Computed properties of Lu2Y2GaN5 (R-3m)

Lu2Y2GaN5 was built from Sc2In2GaN5 (R-3m; itself made from ScN by substitution) by replacing Sc by Lu, then replacing In by Y.

How was it computed?
r2SCAN: meta-GGA DFT (our DFT code), gave the structure
HSE06: hybrid DFT (our DFT code), relaxed for itself
PBEsol: plane-wave DFT (our DFT code), relaxed for itself

Computing times, on virtual CPUs of a shared AMD EPYC server
Method | k-points | One run
r2SCAN (our DFT code) | 9×9×9 | 81 s on 1 CPU
PBEsol (our DFT code) | 9×9×9 | 51 s on 1 CPU
OFR2 (VASP) | 9×9×9 | not given
r2SCAN+D3(BJ) (our DFT code) | 9×9×9 | 39 s on 1 CPU
PBE0 (our DFT code) | 5×5×5 | 38 s on 2 CPUs
HSE06 (our DFT code) | 5×5×5 | 40 s on 2 CPUs
One run is the wall time to compute the 10-atom cell from scratch, at fixed geometry with those k-points, plus any analysis of its bands, orbitals and charges, which differs between methods. Semilocal runs correct the energies, forces and stresses of PBE0 (our DFT code) and HSE06 (our DFT code) for a coarse k-mesh, and a single run's time leaves them out.

The HSE06 k-mesh is coarse, which can put its gap about 0.05 eV off.

What does the calculation predict?
Property | r2SCAN | HSE06 | PBEsol
Band gap (eV) | 0.76 | 1.36 | 0.28
Formation energy (eV/atom) | −1.586 | −1.436 | −1.481
Volume per atom (Å³) | 13.05 | 13.04 | 12.82
Mean static permittivity | 67.4 | n/a | n/a
Bulk modulus (GPa) | n/a | 184 | 182
Harmonic-mean electron mass (m_e) | 0.289 | 0.296 | n/a

In r2SCAN the gap is indirect; the valence edge is mainly N p; the conduction edge is mainly Y d and Lu d. PBE0 typically makes a semiconductor's gap 0.5 eV too wide. The hybrid PBE0 in our DFT code disagrees on the band gap, giving 2.05 eV.

What is known of its stability?
At 0 K, r2SCAN finds no imaginary vibration at the zone centre.

Where are the atoms?
{"space_group": "R-3m (No. 166, hexagonal axes)", "abc_angstrom": [3.35, 3.35, 40.286], "angles": [90, 90, 120], "sites": [["N", "3b", 0, 0, 0.5], ["N", "6c", 0, 0, 0.0954], ["N", "6c", 0, 0, 0.3046], ["Lu", "6c", 0, 0, 0.3947], ["Ga", "3a", 0, 0, 0], ["Y", "6c", 0, 0, 0.2023]]}

Y has 6 N at 2.41 Å; Lu has 6 N at 2.34 to 2.37 Å; Ga has 6 N at 2.25 Å.